Relaxed structures: In3Ga3NP4As

Biaxial strain was applied to In3Ga3NP4As in the (010) plane. Positive strain is tensile. Indices refer to the conventional cell of the ordered crystal (P1). The atoms and the rest of the lattice relaxed, so that the only stress is the imposed one.

In3Ga3NP4As (P1), relaxed in HSE06:
12
Lattice="0.0229 5.0068 5.6361 3.4165 6.7531 0.0002 -3.3323 6.7519 -0.0004" pbc="T T T"
P 1.185 9.203 0.66
Ga 0.051 3.001 0.907
P 0.123 5.254 1.693
In 1.125 12.753 2.087
P -2.282 8.484 2.617
In 0.026 9.482 2.921
N -0.048 11.611 3.551
Ga -1.889 12.285 3.673
P 1.235 7.827 4.481
Ga 0.067 15.461 4.677
As 0.149 17.786 5.296
In 0.982 11.806 5.479

In3Ga3NP4As (P1), relaxed in r2SCAN+D4:
12
Lattice="0.0225 4.9935 5.6122 3.4017 6.7353 -0.0001 -3.3173 6.7339 0" pbc="T T T"
P 1.185 9.187 0.656
Ga 0.055 2.996 0.904
P 0.128 5.236 1.687
In 1.12 12.717 2.074
P -2.276 8.459 2.603
In 0.026 9.455 2.913
N -0.055 11.582 3.538
Ga -1.887 12.256 3.66
P 1.232 7.801 4.466
Ga 0.067 15.419 4.654
As 0.148 17.734 5.266
In 0.978 11.781 5.461

In3Ga3NP4As (P1), -1.5% biaxial strain in the (010) plane, relaxed in HSE06:
12
Lattice="0.0206 4.9421 5.7098 3.3653 6.6518 0.011 -3.2822 6.6507 0.0128" pbc="T T T"
P 1.145 9.067 0.693
Ga 0.046 2.951 0.925
P 0.146 5.182 1.718
In 1.115 12.559 2.126
P -2.273 8.36 2.674
In 0.024 9.336 2.967
N -0.034 11.442 3.611
Ga -1.862 12.115 3.729
P 1.195 7.718 4.559
Ga 0.062 15.243 4.759
As 0.17 17.543 5.395
In 0.965 11.636 5.545

In3Ga3NP4As (P1), -1.5% biaxial strain in the (010) plane, relaxed in PBEsol:
12
Lattice="0.0196 4.9273 5.6905 3.3519 6.6299 0.0121 -3.2707 6.6295 0.0143" pbc="T T T"
P 1.137 9.047 0.692
Ga 0.046 2.935 0.919
P 0.153 5.155 1.712
In 1.118 12.513 2.121
P -2.27 8.33 2.666
In 0.02 9.305 2.962
N -0.036 11.406 3.603
Ga -1.858 12.082 3.715
P 1.189 7.689 4.545
Ga 0.056 15.199 4.743
As 0.169 17.494 5.378
In 0.957 11.606 5.535

In3Ga3NP4As (P1), -1.5% biaxial strain in the (010) plane, relaxed in r2SCAN:
12
Lattice="0.0199 4.9471 5.7078 3.3622 6.6569 0.012 -3.2801 6.6562 0.0142" pbc="T T T"
P 1.149 9.081 0.691
Ga 0.049 2.959 0.928
P 0.15 5.185 1.721
In 1.111 12.569 2.122
P -2.277 8.366 2.672
In 0.023 9.341 2.969
N -0.042 11.453 3.612
Ga -1.868 12.128 3.734
P 1.197 7.721 4.565
Ga 0.063 15.253 4.756
As 0.169 17.549 5.387
In 0.965 11.65 5.548

In3Ga3NP4As (P1), -1.5% biaxial strain in the (010) plane, relaxed in r2SCAN+D4:
12
Lattice="0.0202 4.93 5.6885 3.3506 6.6343 0.0118 -3.2675 6.6329 0.0143" pbc="T T T"
P 1.144 9.051 0.69
Ga 0.05 2.947 0.924
P 0.152 5.165 1.715
In 1.11 12.523 2.114
P -2.268 8.335 2.663
In 0.024 9.309 2.961
N -0.04 11.413 3.6
Ga -1.86 12.088 3.72
P 1.192 7.694 4.549
Ga 0.063 15.202 4.74
As 0.17 17.492 5.369
In 0.961 11.612 5.53

In3Ga3NP4As (P1), -0.75% biaxial strain in the (010) plane, relaxed in HSE06:
12
Lattice="0.0218 4.9748 5.6728 3.3909 6.7025 0.0062 -3.3072 6.7013 0.0069" pbc="T T T"
P 1.165 9.135 0.677
Ga 0.049 2.977 0.916
P 0.134 5.218 1.706
In 1.12 12.656 2.107
P -2.277 8.423 2.646
In 0.025 9.409 2.945
N -0.041 11.527 3.582
Ga -1.875 12.2 3.702
P 1.215 7.773 4.52
Ga 0.064 15.352 4.719
As 0.159 17.664 5.346
In 0.973 11.722 5.513

In3Ga3NP4As (P1), -0.75% biaxial strain in the (010) plane, relaxed in PBEsol:
12
Lattice="0.0208 4.9595 5.6509 3.3774 6.6804 0.0069 -3.2956 6.68 0.0079" pbc="T T T"
P 1.159 9.115 0.676
Ga 0.05 2.96 0.909
P 0.139 5.19 1.7
In 1.121 12.61 2.1
P -2.272 8.392 2.635
In 0.023 9.379 2.938
N -0.044 11.49 3.572
Ga -1.872 12.167 3.686
P 1.21 7.743 4.502
Ga 0.059 15.307 4.7
As 0.156 17.614 5.325
In 0.964 11.691 5.501

In3Ga3NP4As (P1), -0.75% biaxial strain in the (010) plane, relaxed in r2SCAN:
12
Lattice="0.0211 4.9796 5.6703 3.3878 6.7076 0.007 -3.3051 6.7069 0.008" pbc="T T T"
P 1.169 9.149 0.675
Ga 0.052 2.984 0.918
P 0.138 5.22 1.708
In 1.116 12.666 2.103
P -2.281 8.429 2.643
In 0.024 9.415 2.947
N -0.049 11.538 3.583
Ga -1.881 12.213 3.706
P 1.217 7.776 4.525
Ga 0.065 15.362 4.715
As 0.158 17.671 5.338
In 0.974 11.736 5.515

In3Ga3NP4As (P1), -0.75% biaxial strain in the (010) plane, relaxed in r2SCAN+D4:
12
Lattice="0.0214 4.9622 5.6503 3.3761 6.6848 0.0066 -3.2924 6.6834 0.0079" pbc="T T T"
P 1.165 9.119 0.674
Ga 0.052 2.971 0.914
P 0.139 5.2 1.701
In 1.115 12.62 2.095
P -2.271 8.397 2.633
In 0.025 9.383 2.937
N -0.048 11.498 3.57
Ga -1.874 12.172 3.691
P 1.213 7.747 4.508
Ga 0.065 15.311 4.698
As 0.159 17.613 5.318
In 0.969 11.697 5.497

In3Ga3NP4As (P1), +0.75% biaxial strain in the (010) plane, relaxed in HSE06:
12
Lattice="0.0241 5.038 5.5998 3.4421 6.8038 -0.0069 -3.3572 6.8026 -0.0086" pbc="T T T"
P 1.203 9.271 0.642
Ga 0.054 3.026 0.899
P 0.113 5.29 1.679
In 1.131 12.849 2.064
P -2.288 8.546 2.587
In 0.026 9.554 2.897
N -0.055 11.695 3.52
Ga -1.901 12.369 3.642
P 1.254 7.882 4.442
Ga 0.068 15.57 4.634
As 0.141 17.907 5.243
In 0.991 11.89 5.445

In3Ga3NP4As (P1), +0.75% biaxial strain in the (010) plane, relaxed in PBEsol:
12
Lattice="0.0229 5.0209 5.5729 3.4284 6.7813 -0.0081 -3.3454 6.7809 -0.0092" pbc="T T T"
P 1.199 9.251 0.637
Ga 0.056 3.01 0.89
P 0.115 5.262 1.671
In 1.13 12.802 2.053
P -2.281 8.515 2.572
In 0.024 9.523 2.885
N -0.059 11.657 3.505
Ga -1.899 12.334 3.623
P 1.249 7.85 4.418
Ga 0.064 15.521 4.608
As 0.135 17.853 5.212
In 0.982 11.858 5.426

In3Ga3NP4As (P1), +0.75% biaxial strain in the (010) plane, relaxed in r2SCAN:
12
Lattice="0.0233 5.0421 5.5964 3.439 6.809 -0.0071 -3.355 6.8082 -0.0083" pbc="T T T"
P 1.208 9.286 0.639
Ga 0.056 3.033 0.899
P 0.116 5.292 1.68
In 1.127 12.859 2.06
P -2.293 8.553 2.583
In 0.025 9.56 2.897
N -0.063 11.706 3.519
Ga -1.907 12.381 3.644
P 1.256 7.883 4.445
Ga 0.069 15.58 4.629
As 0.139 17.914 5.233
In 0.991 11.904 5.444

In3Ga3NP4As (P1), +0.75% biaxial strain in the (010) plane, relaxed in r2SCAN+D4:
12
Lattice="0.0237 5.024 5.5745 3.4272 6.7858 -0.0079 -3.3421 6.7844 -0.009" pbc="T T T"
P 1.204 9.255 0.636
Ga 0.057 3.02 0.894
P 0.117 5.272 1.672
In 1.126 12.813 2.05
P -2.282 8.521 2.571
In 0.026 9.527 2.887
N -0.062 11.665 3.505
Ga -1.9 12.339 3.628
P 1.251 7.854 4.425
Ga 0.069 15.527 4.609
As 0.139 17.854 5.211
In 0.987 11.865 5.425

In3Ga3NP4As (P1), +1.5% biaxial strain in the (010) plane, relaxed in HSE06:
12
Lattice="0.0251 5.0687 5.5641 3.4677 6.8544 -0.0148 -3.3822 6.8532 -0.0176" pbc="T T T"
P 1.222 9.339 0.624
Ga 0.056 3.05 0.89
P 0.104 5.327 1.664
In 1.136 12.944 2.04
P -2.296 8.608 2.558
In 0.026 9.625 2.871
N -0.061 11.779 3.487
Ga -1.914 12.453 3.611
P 1.272 7.936 4.404
Ga 0.07 15.678 4.591
As 0.132 18.028 5.19
In 1 11.973 5.409

In3Ga3NP4As (P1), +1.5% biaxial strain in the (010) plane, relaxed in PBEsol:
12
Lattice="0.0237 5.0501 5.5339 3.454 6.8318 -0.0178 -3.3703 6.8314 -0.0196" pbc="T T T"
P 1.218 9.318 0.616
Ga 0.058 3.035 0.88
P 0.105 5.299 1.656
In 1.135 12.896 2.025
P -2.288 8.575 2.538
In 0.024 9.594 2.857
N -0.066 11.74 3.468
Ga -1.912 12.417 3.588
P 1.267 7.903 4.375
Ga 0.065 15.627 4.559
As 0.126 17.971 5.152
In 0.991 11.939 5.387

In3Ga3NP4As (P1), +1.5% biaxial strain in the (010) plane, relaxed in r2SCAN:
12
Lattice="0.0244 5.0723 5.56 3.4646 6.8596 -0.0155 -3.38 6.8589 -0.0178" pbc="T T T"
P 1.226 9.354 0.619
Ga 0.058 3.057 0.89
P 0.107 5.328 1.665
In 1.133 12.955 2.035
P -2.3 8.615 2.553
In 0.025 9.631 2.871
N -0.069 11.789 3.486
Ga -1.92 12.464 3.611
P 1.274 7.937 4.405
Ga 0.07 15.687 4.584
As 0.131 18.034 5.179
In 1 11.987 5.408

In3Ga3NP4As (P1), +1.5% biaxial strain in the (010) plane, relaxed in r2SCAN+D4:
12
Lattice="0.0248 5.0538 5.5371 3.4527 6.8363 -0.0167 -3.367 6.8349 -0.019" pbc="T T T"
P 1.222 9.323 0.616
Ga 0.059 3.044 0.884
P 0.108 5.307 1.656
In 1.132 12.908 2.025
P -2.289 8.583 2.54
In 0.026 9.598 2.86
N -0.068 11.748 3.47
Ga -1.913 12.422 3.594
P 1.27 7.907 4.383
Ga 0.071 15.634 4.563
As 0.131 17.974 5.155
In 0.996 11.947 5.387

In3Ga3NP4As (P1), +1.5% biaxial strain in the (010) plane, other dimensions held, relaxed in HSE06:
12
Lattice="0.0233 5.0819 5.6361 3.4678 6.8544 0.0001 -3.3822 6.8532 -0.0004" pbc="T T T"
P 1.215 9.337 0.655
Ga 0.053 3.054 0.909
P 0.109 5.335 1.695
In 1.135 12.952 2.089
P -2.306 8.616 2.614
In 0.025 9.629 2.921
N -0.057 11.788 3.551
Ga -1.915 12.462 3.678
P 1.264 7.947 4.478
Ga 0.069 15.687 4.678
As 0.14 18.039 5.291
In 1.001 11.982 5.484

In3Ga3NP4As (P1), +1.5% biaxial strain in the (010) plane, other dimensions held, relaxed in PBEsol:
12
Lattice="0.0222 5.0656 5.6118 3.454 6.8318 0.0001 -3.3703 6.8314 0" pbc="T T T"
P 1.211 9.315 0.652
Ga 0.055 3.04 0.902
P 0.112 5.308 1.689
In 1.134 12.906 2.08
P -2.299 8.585 2.6
In 0.024 9.599 2.912
N -0.061 11.75 3.539
Ga -1.912 12.428 3.661
P 1.259 7.917 4.457
Ga 0.065 15.638 4.656
As 0.135 17.984 5.265
In 0.992 11.95 5.468

In3Ga3NP4As (P1), +1.5% biaxial strain in the (010) plane, other dimensions held, relaxed in r2SCAN:
12
Lattice="0.0226 5.0864 5.6333 3.4646 6.8597 0.0005 -3.38 6.8589 0.0004" pbc="T T T"
P 1.219 9.352 0.652
Ga 0.055 3.061 0.91
P 0.113 5.336 1.696
In 1.132 12.963 2.086
P -2.31 8.624 2.611
In 0.025 9.636 2.922
N -0.065 11.799 3.551
Ga -1.92 12.474 3.68
P 1.266 7.949 4.481
Ga 0.069 15.698 4.674
As 0.138 18.047 5.283
In 1.001 11.996 5.485

In3Ga3NP4As (P1), +1.5% biaxial strain in the (010) plane, other dimensions held, relaxed in r2SCAN+D4:
12
Lattice="0.0229 5.0684 5.6123 3.4527 6.8363 -0.0001 -3.367 6.8349 0" pbc="T T T"
P 1.215 9.321 0.65
Ga 0.056 3.048 0.905
P 0.114 5.316 1.689
In 1.131 12.916 2.077
P -2.299 8.591 2.6
In 0.026 9.603 2.912
N -0.064 11.757 3.538
Ga -1.913 12.432 3.665
P 1.262 7.92 4.462
Ga 0.07 15.645 4.656
As 0.139 17.987 5.262
In 0.997 11.957 5.466
